Crystal record: KSbSTe (P21/m)

KSbSTe was derived from KBiSTe (R3m) by rearranging the K and Bi atoms into a pattern of space group Pm, then replacing Bi by Sb.

How was it computed?
PBEsol: plane-wave DFT (VASP), gave the structure
HSE06: hybrid DFT (VASP), at the PBEsol geometry
MACE-MPA-0: machine-learned potential, relaxed for itself
r2SCAN: meta-GGA DFT (GPAW), at the PBEsol geometry

Computing times, on virtual CPUs of a shared Intel Xeon server
Method | k-points | One run
PBEsol (VASP) | 3×6×3 | not given
r2SCAN (GPAW) | 3×6×3 | 6.5 min on 6 CPUs
MN15-L (VASP) | 3×6×3 | not given
RS-DDH (VASP) | 2×3×2 | not given
HSE06 (VASP) | 2×4×2 | not given
MACE-MPA-0 | n/a | under 1 s on 1 CPU
One run is the wall time to compute the 8-atom cell from scratch, at fixed geometry with those k-points, plus any analysis of its bands, orbitals and charges, which differs between methods. One run of RS-DDH (VASP) leaves out the run for its permittivity. Semilocal runs correct the energies, forces and stresses of HSE06 (VASP) for a coarse k-mesh, and a single run's time leaves them out.

Spin-orbit coupling is left out of the properties listed below, though the crystal holds Sb and Te. The formation energy's elemental references include the S8 molecule. The HSE06 k-mesh is coarse, which can put its gap about 0.05 eV off.

What does the calculation predict?
Property | Method and value
Band gap (eV) | PBEsol gives 0.71, HSE06 gives 1.28, r2SCAN gives 1.01
Formation energy (eV/atom) | PBEsol gives −0.593, MACE-MPA-0 gives −0.613
Volume per atom (Å³) | PBEsol gives 29.91, MACE-MPA-0 gives 32.10
Bulk modulus (GPa) | MACE-MPA-0 gives 18
Harmonic-mean electron mass (m_e) | PBEsol gives 0.183, HSE06 gives 0.206, r2SCAN gives 0.212

In PBEsol the gap is indirect.

What is known of its stability?
At 0 K, MACE-MPA-0 finds no imaginary vibration in a supercell of 16 atoms.

Where are the atoms?
Monoclinic, P21/m (No. 11), with a = 7.363 Å, b = 4.235 Å, c = 8.076 Å, β = 108.2°
S 2e (0.010, 1/4, 0.806)
K 2e (0.211, 1/4, 0.481)
Sb 2e (0.231, 3/4, 0.008)
Te 2e (0.489, 1/4, 0.223)

K has 3 S at 3.19 to 3.39 and 3 Te at 3.35 to 3.43 Å; Sb has 3 S at 2.66 to 2.85 and 3 Te at 3.01 to 3.18 Å.